Triclinic Mg2CdCo2O5 from first principles

The starting structure is that of Mg3Fe2O5 (Cm), with Fe replaced by Co, and the Mg on one of its sites replaced by Cd.

Method
VASP relaxed the atoms and the lattice in PBE+U, with PBE PAW potentials (O, Mg, Co, Cd), a 520 eV cutoff, Gaussian smearing of 0.05 eV, U = 3.32 eV on Co d and 5×5×3 k-points along the computed cell's own vectors. r2SCAN was run once at that geometry, with no U, from the same starting spins. The spins are collinear and spin–orbit coupling is left out, so no moment has an orbital part. An atom's moment is the part within a sphere round it, so the atoms' moments needn't add up to the cell's. In a test, such moments on V to Ni lay typically 0.2 to 0.4 μB from measured ordered moments. In a test, a search of spin orders like the one below ended with antiparallel spins for three in four known antiferromagnets, and with parallel ones for seven in eight ferromagnets.

Computing times, on virtual CPUs of a shared Intel Xeon server
Method | k-points | Work | Runs | Total CPU time
PBE+U (VASP) | 5×5×3 | 1 cell of 20 atoms, relaxed | 11 | 18 h
r2SCAN (VASP) | 5×5×3 | 1 cell of 20 atoms, fixed geometry | 1 | 2.1 h
A total includes any relaxation, mostly from another method's geometry, and further runs for band edges, spin states, other properties or references, whose cells and meshes can differ.

The relaxed crystal lies within 0.1 Å of the higher symmetry Cm. In a test of crystals so near a higher symmetry, about one in twenty had stopped over 1 meV per atom short of its minimum. The PBE+U formation energy is against the pure elements, each relaxed by the same method but with no U on Co. It includes the fitted corrections of Wang et al. (2021) that the Materials Project uses: −0.687 eV for each O and −1.638 eV for each Co. In a test on known compounds, such values lay typically 0.05 eV per atom from measured enthalpies, and over 0.18 in one case of ten. It doesn't show whether the crystal is stable against other compounds.

Structure
The crystal is triclinic (P1). Its 20-atom cell in JSON:
{"lattice_angstrom": [[-4.9102, 2.1889, 0.0442], [-0.0467, 2.1905, -4.9003], [-4.9238, -6.5974, 0.0336]], "species": ["O", "O", "O", "O", "O", "O", "O", "O", "O", "O", "Mg", "Mg", "Mg", "Mg", "Co", "Co", "Co", "Co", "Cd", "Cd"], "fractional": [[0.7394, 0.835, 0.8589], [0.2622, 0.9718, 0.7456], [0.2674, 0.6068, 0.9589], [0.7221, 0.1977, 0.6411], [0.2473, 0.3912, 0.5459], [0.2394, 0.835, 0.3589], [0.7622, 0.9718, 0.2456], [0.7674, 0.6068, 0.4589], [0.2221, 0.1977, 0.1411], [0.7473, 0.3912, 0.0459], [0.5015, 0.9918, 0.4974], [0.4933, 0.2012, 0.8972], [0.0015, 0.9918, 0.9974], [0.9933, 0.2012, 0.3972], [0.9982, 0.8069, 0.6006], [0.5034, 0.6002, 0.7003], [0.4982, 0.8069, 0.1006], [0.0034, 0.6002, 0.2003], [0.9942, 0.4025, 0.7988], [0.4942, 0.4025, 0.2988]]}

Spin moments in μB, in the same order of atoms:
PBE+U: −0.03 0.00 −0.03 0.00 0.00 0.03 0.00 0.03 0.00 0.00 0.00 0.00 0.00 0.00 2.69 −2.68 −2.69 2.68 −0.01 0.01
r2SCAN: −0.03 0.00 −0.04 −0.01 0.00 0.04 0.01 0.05 0.00 −0.01 0.00 0.00 0.00 0.00 2.63 −2.63 −2.64 2.63 −0.01 0.01

Results
Net spin moment of the 20-atom cell: PBE+U gives 0.00 μB, r2SCAN gives 0.01 μB
Formation energy: PBE+U gives −1.949 eV/atom
Volume: PBE+U gives 10.58 Å³ per atom

In PBE+U the state given has antiparallel spins that cancel, and a gap at the computed k-points. Its spins started with sizes of 4 μB on Co. The cell was doubled to hold this order. The crystal was first relaxed from a start with parallel spins, and two other patterns of signs were then tried at that geometry. The lower lay 86 meV per atom of Co below the first state, so it was relaxed in its turn and is the one given. The first had parallel spins, with a net moment of 12.00 μB for this cell. An order that wasn't tried may lie lower. The relaxation kept the symmetry of the atoms and their starting spins. Any distortions of under 0.02 Å were then averaged out. The crystal started in the space group Cm and ended in P1. That change may belong to this one state at 0 K, and need not be seen in a sample.